Computed properties of AlB3N3Sb (Cm)

AlB3N3Sb was modelled from AlB3N3P (Cm; itself made from BN by substitution) by replacing P by Sb.

We optimised the atoms and lattice with plane-wave r2SCAN in VASP, keeping the symmetry. For comparison we relaxed it with PBEsol (Quantum ESPRESSO) and the machine-learned potential PET-OMat-S.

Computing times, on virtual CPUs of a shared Intel Xeon server
Method | k-points | One run
r2SCAN (VASP) | 13×8×13 | not given
r2SCAN (GPAW) | 13×8×13 | 64 min on 8 CPUs
PBEsol (Quantum ESPRESSO) | 13×8×13 | not given
LAK (VASP) | 13×8×13 | not given
HSE06 (VASP) | 12×8×12 | not given
PET-OMat-S | n/a | under 1 s on 1 CPU
One run is the wall time to compute the 8-atom cell from scratch, at fixed geometry with those k-points, plus any analysis of its bands, orbitals and charges, which differs between methods. HSE06 (VASP) takes its exact exchange from every second k-point along each axis.

An atom moved by 1.3 Å as the cell relaxed, so its bonds may not be those that it was built with. The cell's proportions changed by 41% as it relaxed. A machine-learned potential finds that this structure, once disturbed, distorts and gains at least 203 meV per atom. The density of states is a broadened average over interpolated bands, and can be 20% or more from the value at the Fermi level itself.

The crystal is monoclinic (Cm). Its primitive cell in POSCAR format:
AlB3N3Sb
1.0
0 2.6763 0
-2.2898 0 4.1964
8.1504 -1.3382 1.2848
B N Al Sb
3 3 1 1
Direct
0.3277 0.5513 0.6555
0.4423 0.0387 0.8847
0.6897 0.3568 0.3794
0.4223 0.7067 0.8446
0.7841 0.4828 0.5683
0.9509 0.1822 0.9017
0.9814 0.5918 0.9629
0.1514 0.8397 0.3029

Method | Formation energy (eV/atom) | Volume per atom (Å³) | Density of states at E_F (states/eV per atom)
r2SCAN | −0.467 | 12.43 | 0.09
PBEsol | −0.426 | 12.32 | 0.11
PET-OMat-S | −0.387 | 12.65 | n/a

It has no band gap in r2SCAN, and the states at the Fermi level are mainly B p and Sb p. It has none in HSE06 either. In GPAW, r2SCAN gives a formation energy of −0.425 eV/atom.

At 0 K, PET-OMat-S finds it unstable, with imaginary vibration at the zone centre (down to 78i cm⁻¹).